Relaxed structures: MgV2O6

Films of MgV2O6 with (110) faces were cut to different thicknesses. Each has the bulk's composition, and bare surfaces. The in-plane lattice was held at the bulk's, and all atoms relaxed.

The (110) surface of MgV2O6 (C2/m), 6.5 Å film, relaxed in PBEsol (Quantum ESPRESSO):
18
Lattice="6.9983 -0.0028 0 -0.6951 5.1892 0 0 0 18.7787" pbc="T T F"
O 0.108 1.739 6.817
O 4.484 0.453 6.896
O 4.419 3.123 7.117
V 5.352 1.774 7.31
O 1.955 0.036 7.753
Mg 2.942 4.132 7.955
V 0.943 1.205 8.294
O 1.92 2.481 8.88
O 5.851 1.584 8.988
O 0.453 0.135 9.791
O 3.689 4.427 9.899
V 5.362 0.513 10.485
Mg 2.667 2.776 10.824
O 4.349 1.683 11.026
V 0.257 5.134 11.469
O 1.191 3.785 11.662
O 1.82 1.266 11.883
O 5.501 5.168 11.962

The (110) surface of MgV2O6 (C2/m), 9.8 Å film, relaxed in PBEsol (Quantum ESPRESSO):
27
Lattice="6.9983 -0.0028 0 -0.6951 5.1892 0 0 0 22.041" pbc="T T F"
O 4.419 0.387 6.817
O 0.092 1.705 6.805
O 4.341 3.053 6.985
V 5.3 1.723 7.173
Mg 2.875 4.083 7.909
O 1.845 0.002 7.978
V 0.859 1.259 8.374
O 5.763 1.578 8.87
O 1.862 2.518 8.88
O 3.886 4.273 9.738
O 0.325 0.496 10.083
V 5.314 0.483 10.33
O 4.104 1.475 10.799
Mg 2.805 2.876 11.02
O 1.506 4.277 11.242
V 0.991 0.08 11.711
O 5.98 0.067 11.958
O 1.724 1.48 12.303
O 3.747 3.235 13.161
O -0.154 4.174 13.171
V 4.751 4.493 13.667
O 4.46 0.56 14.063
Mg 2.735 1.669 14.132
V 0.31 4.029 14.868
O 1.269 2.699 15.056
O 1.886 0.176 15.224
O 5.517 4.047 15.236

The (110) surface of MgV2O6 (C2/m), 13.0 Å film, relaxed in PBEsol (Quantum ESPRESSO):
36
Lattice="6.9983 -0.0028 0 -0.6951 5.1892 0 0 0 25.3033" pbc="T T F"
O 4.218 0.285 6.529
O -0.052 1.604 6.604
V 5.173 1.553 6.966
O 4.286 2.945 7.069
Mg 2.748 4.034 7.81
O 0.966 5.048 7.874
V 0.718 1.164 8.205
O 5.706 1.128 8.605
O 1.733 2.423 8.595
O 3.551 4.352 9.751
O 0.301 0.662 10.129
V 5.266 0.429 10.257
O 4.337 1.663 10.781
Mg 2.831 2.913 11.173
O 1.124 3.93 11.355
V 0.921 0.059 11.711
O 5.247 4.894 11.779
O 1.969 1.293 12.218
O 3.641 3.304 13.085
O -0.332 4.891 13.525
V 4.689 4.537 13.592
O 4.486 0.666 13.948
Mg 2.779 1.684 14.13
O 1.273 2.933 14.522
V 0.344 4.167 15.047
O 5.309 3.934 15.175
O 2.06 0.244 15.552
O 3.877 2.173 16.709
O -0.095 3.469 16.699
V 4.892 3.432 17.099
O 3.949 4.737 17.429
Mg 2.862 0.562 17.493
O 1.324 1.651 18.234
V 0.437 3.043 18.337
O 5.663 2.992 18.699
O 1.393 4.311 18.774
